Relaxed structures: MgInBr2Cl

A uniaxial stress strained MgInBr2Cl along [110]. Positive strain is tensile. The atoms and the rest of the lattice relaxed, so that the only stress is the imposed one.

MgInBr2Cl (P4/mmm), relaxed in LDA (GPAW):
{"group": "P4/mmm", "cell": {"a": 5.19, "c": 4.757}, "sites": [["Br", "2f", 0, 0.5, 0], ["Cl", "1b", 0, 0, 0.5], ["In", "1d", 0.5, 0.5, 0.5], ["Mg", "1a", 0, 0, 0]]}

MgInBr2Cl (P4/mmm), relaxed in LAK (VASP):
{"group": "P4/mmm", "cell": {"a": 5.395, "c": 4.899}, "sites": [["Br", "2f", 0, 0.5, 0], ["Cl", "1b", 0, 0, 0.5], ["In", "1d", 0.5, 0.5, 0.5], ["Mg", "1a", 0, 0, 0]]}

MgInBr2Cl (P4/mmm), +1% uniaxial strain along [110], relaxed in HSE06 (our DFT code):
{"group": "Cmmm", "cell": {"a": 7.565, "b": 7.666, "c": 4.878}, "sites": [["Br", "4e", 0.25, 0.25, 0], ["Cl", "2d", 0, 0, 0.5], ["In", "2c", 0, 0.5, 0.5], ["Mg", "2a", 0, 0, 0]]}

MgInBr2Cl (P4/mmm), +1% uniaxial strain along [110], relaxed in PBEsol (VASP):
{"group": "Cmmm", "cell": {"a": 7.433, "b": 7.538, "c": 4.818}, "sites": [["Br", "4e", 0.25, 0.25, 0], ["Cl", "2d", 0, 0, 0.5], ["In", "2c", 0, 0.5, 0.5], ["Mg", "2a", 0, 0, 0]]}

MgInBr2Cl (P4/mmm), +1% uniaxial strain along [110], relaxed in r2SCAN (our DFT code):
{"group": "Cmmm", "cell": {"a": 7.532, "b": 7.632, "c": 4.865}, "sites": [["Br", "4e", 0.25, 0.25, 0], ["Cl", "2d", 0, 0, 0.5], ["In", "2c", 0, 0.5, 0.5], ["Mg", "2a", 0, 0, 0]]}

MgInBr2Cl (P4/mmm), +1% uniaxial strain along [110], relaxed in LDA (GPAW):
{"group": "Cmmm", "cell": {"a": 7.308, "b": 7.413, "c": 4.749}, "sites": [["Br", "4e", 0.25, 0.25, 0], ["Cl", "2d", 0, 0, 0.5], ["In", "2c", 0, 0.5, 0.5], ["Mg", "2a", 0, 0, 0]]}

MgInBr2Cl (P4/mmm), +1% uniaxial strain along [110], relaxed in LAK (VASP):
{"group": "Cmmm", "cell": {"a": 7.606, "b": 7.706, "c": 4.887}, "sites": [["Br", "4e", 0.25, 0.25, 0], ["Cl", "2d", 0, 0, 0.5], ["In", "2c", 0, 0.5, 0.5], ["Mg", "2a", 0, 0, 0]]}

MgInBr2Cl (P4/mmm), +2% uniaxial strain along [110], relaxed in HSE06 (our DFT code):
{"group": "Cmmm", "cell": {"a": 7.542, "b": 7.742, "c": 4.869}, "sites": [["Br", "4e", 0.25, 0.25, 0], ["Cl", "2d", 0, 0, 0.5], ["In", "2c", 0, 0.5, 0.5], ["Mg", "2a", 0, 0, 0]]}

MgInBr2Cl (P4/mmm), +2% uniaxial strain along [110], relaxed in PBEsol (VASP):
{"group": "Cmmm", "cell": {"a": 7.403, "b": 7.612, "c": 4.811}, "sites": [["Br", "4e", 0.25, 0.25, 0], ["Cl", "2d", 0, 0, 0.5], ["In", "2c", 0, 0.5, 0.5], ["Mg", "2a", 0, 0, 0]]}

MgInBr2Cl (P4/mmm), +2% uniaxial strain along [110], relaxed in r2SCAN (our DFT code):
{"group": "Cmmm", "cell": {"a": 7.509, "b": 7.708, "c": 4.856}, "sites": [["Br", "4e", 0.25, 0.25, 0], ["Cl", "2d", 0, 0, 0.5], ["In", "2c", 0, 0.5, 0.5], ["Mg", "2a", 0, 0, 0]]}

MgInBr2Cl (P4/mmm), +2% uniaxial strain along [110], relaxed in LDA (GPAW):
{"group": "Cmmm", "cell": {"a": 7.278, "b": 7.487, "c": 4.742}, "sites": [["Br", "4e", 0.25, 0.25, 0], ["Cl", "2d", 0, 0, 0.5], ["In", "2c", 0, 0.5, 0.5], ["Mg", "2a", 0, 0, 0]]}

MgInBr2Cl (P4/mmm), +2% uniaxial strain along [110], relaxed in LAK (VASP):
{"group": "Cmmm", "cell": {"a": 7.583, "b": 7.782, "c": 4.874}, "sites": [["Br", "4e", 0.25, 0.25, 0], ["Cl", "2d", 0, 0, 0.5], ["In", "2c", 0, 0.5, 0.5], ["Mg", "2a", 0, 0, 0]]}

MgInBr2Cl (P4/mmm), +3% uniaxial strain along [110], relaxed in HSE06 (our DFT code):
{"group": "Cmmm", "cell": {"a": 7.52, "b": 7.817, "c": 4.859}, "sites": [["Br", "4e", 0.25, 0.25, 0], ["Cl", "2d", 0, 0, 0.5], ["In", "2c", 0, 0.5, 0.5], ["Mg", "2a", 0, 0, 0]]}

MgInBr2Cl (P4/mmm), +3% uniaxial strain along [110], relaxed in PBEsol (VASP):
{"group": "Cmmm", "cell": {"a": 7.375, "b": 7.687, "c": 4.803}, "sites": [["Br", "4e", 0.25, 0.25, 0], ["Cl", "2d", 0, 0, 0.5], ["In", "2c", 0, 0.5, 0.5], ["Mg", "2a", 0, 0, 0]]}

MgInBr2Cl (P4/mmm), +3% uniaxial strain along [110], relaxed in r2SCAN (our DFT code):
{"group": "Cmmm", "cell": {"a": 7.486, "b": 7.784, "c": 4.846}, "sites": [["Br", "4e", 0.25, 0.25, 0], ["Cl", "2d", 0, 0, 0.5], ["In", "2c", 0, 0.5, 0.5], ["Mg", "2a", 0, 0, 0]]}

MgInBr2Cl (P4/mmm), +3% uniaxial strain along [110], relaxed in LDA (GPAW):
{"group": "Cmmm", "cell": {"a": 7.248, "b": 7.56, "c": 4.735}, "sites": [["Br", "4e", 0.25, 0.25, 0], ["Cl", "2d", 0, 0, 0.5], ["In", "2c", 0, 0.5, 0.5], ["Mg", "2a", 0, 0, 0]]}

MgInBr2Cl (P4/mmm), +3% uniaxial strain along [110], relaxed in LAK (VASP):
{"group": "Cmmm", "cell": {"a": 7.561, "b": 7.859, "c": 4.862}, "sites": [["Br", "4e", 0.25, 0.25, 0], ["Cl", "2d", 0, 0, 0.5], ["In", "2c", 0, 0.5, 0.5], ["Mg", "2a", 0, 0, 0]]}

MgInBr2Cl (P4/mmm), +3% uniaxial strain along [110], other dimensions held, relaxed in HSE06 (our DFT code):
{"group": "Cmmm", "cell": {"a": 7.59, "b": 7.817, "c": 4.888}, "sites": [["Br", "4e", 0.25, 0.25, 0], ["Cl", "2d", 0, 0, 0.5], ["In", "2c", 0, 0.5, 0.5], ["Mg", "2a", 0, 0, 0]]}

MgInBr2Cl (P4/mmm), +3% uniaxial strain along [110], other dimensions held, relaxed in PBEsol (VASP):
{"group": "Cmmm", "cell": {"a": 7.463, "b": 7.687, "c": 4.826}, "sites": [["Br", "4e", 0.25, 0.25, 0], ["Cl", "2d", 0, 0, 0.5], ["In", "2c", 0, 0.5, 0.5], ["Mg", "2a", 0, 0, 0]]}

MgInBr2Cl (P4/mmm), +3% uniaxial strain along [110], other dimensions held, relaxed in r2SCAN (our DFT code):
{"group": "Cmmm", "cell": {"a": 7.557, "b": 7.784, "c": 4.875}, "sites": [["Br", "4e", 0.25, 0.25, 0], ["Cl", "2d", 0, 0, 0.5], ["In", "2c", 0, 0.5, 0.5], ["Mg", "2a", 0, 0, 0]]}

MgInBr2Cl (P4/mmm), +3% uniaxial strain along [110], other dimensions held, relaxed in LDA (GPAW):
{"group": "Cmmm", "cell": {"a": 7.34, "b": 7.56, "c": 4.756}, "sites": [["Br", "4e", 0.25, 0.25, 0], ["Cl", "2d", 0, 0, 0.5], ["In", "2c", 0, 0.5, 0.5], ["Mg", "2a", 0, 0, 0]]}

MgInBr2Cl (P4/mmm), +3% uniaxial strain along [110], other dimensions held, relaxed in LAK (VASP):
{"group": "Cmmm", "cell": {"a": 7.63, "b": 7.859, "c": 4.899}, "sites": [["Br", "4e", 0.25, 0.25, 0], ["Cl", "2d", 0, 0, 0.5], ["In", "2c", 0, 0.5, 0.5], ["Mg", "2a", 0, 0, 0]]}
